WHfO4 (P-6m2)

WHfO4 was modelled from WMoO4 (P-6m2; itself made from WS2 by substitution) by replacing Mo by Hf.

How was it computed?
PBE+D3(BJ): plane-wave DFT (VASP), gave the structure

Computing times, on virtual CPUs of a shared server
Method | k-points | One run
PBE+D3(BJ) (VASP) | 15×15×4 | 1.7 min on 1 CPU
One run is the wall time to compute the 6-atom cell from scratch, at fixed geometry with those k-points, plus any analysis of its bands, orbitals and charges, which differs between methods.

A machine-learned potential finds that this structure, once disturbed, distorts and gains at least 208 meV per atom.

Where are the atoms?
The crystal is hexagonal (P-6m2). Its primitive cell in extended XYZ format, in Å:
6
Lattice="2.9619 0 0 -1.481 2.5651 0 0 0 9.7815" pbc="T T T"
O 0 0 3.704
O 0 1.71 8.577
O 0 0 6.078
O 0 1.71 1.204
Hf 0 1.71 4.891
W 0 0 0

What does the calculation predict?
Method | Formation energy (eV/atom) | Volume per atom (Å³)
PBE+D3(BJ) | −2.262 | 12.39

It has no band gap in PBE+D3(BJ).